Relaxed structures: Pb2ZrTiO6

In Pb2ZrTiO6, one Ti atom in 4 was replaced by V or Sb. All runs used one cell of 40 atoms, in which the atoms and the lattice relaxed.

V substituting for Ti in Pb2ZrTiO6 (P4mm), 1 in 4, spin-polarized, relaxed in PBEsol:
{"group": "I4mm", "cell": {"a": 7.973, "c": 16.818}, "sites": [["O", "2a", 0, 0, 0.2618], ["O", "2a", 0, 0, 0.4983], ["O", "2a", 0, 0, 0.763], ["O", "2a", 0, 0, 0.9924], ["O", "4b", 0, 0.5, 0.2609], ["O", "4b", 0, 0.5, 0.4977], ["O", "8d", 0, 0.2488, 0.8775], ["O", "8d", 0, 0.2492, 0.1151], ["O", "8d", 0, 0.2494, 0.6165], ["O", "8d", 0, 0.2495, 0.3782], ["Pb", "8c", 0.2473, 0.2473, 0.5226], ["Pb", "8c", 0.2487, 0.2487, 0.7898], ["Ti", "2a", 0, 0, 0.3922], ["Ti", "4b", 0, 0.5, 0.3922], ["V", "2a", 0, 0, 0.8925], ["Zr", "2a", 0, 0, 0.1459], ["Zr", "2a", 0, 0, 0.6458], ["Zr", "4b", 0, 0.5, 0.144]]}

Sb substituting for Ti in Pb2ZrTiO6 (P4mm), 1 in 4, spin-polarized, relaxed in PBEsol:
{"group": "I4mm", "cell": {"a": 8.072, "c": 16.623}, "sites": [["O", "2a", 0, 0, 0.0007], ["O", "2a", 0, 0, 0.2601], ["O", "2a", 0, 0, 0.5022], ["O", "2a", 0, 0, 0.7627], ["O", "4b", 0, 0.5, 0.2617], ["O", "4b", 0, 0.5, 0.499], ["O", "8d", 0, 0.2486, 0.8758], ["O", "8d", 0, 0.2495, 0.618], ["O", "8d", 0, 0.2502, 0.3777], ["O", "8d", 0, 0.2506, 0.1185], ["Pb", "8c", 0.2383, 0.2383, 0.287], ["Pb", "8c", 0.2491, 0.2491, 0.5236], ["Sb", "2a", 0, 0, 0.8846], ["Ti", "2a", 0, 0, 0.3948], ["Ti", "4b", 0, 0.5, 0.3915], ["Zr", "2a", 0, 0, 0.1398], ["Zr", "2a", 0, 0, 0.6422], ["Zr", "4b", 0, 0.5, 0.1432]]}
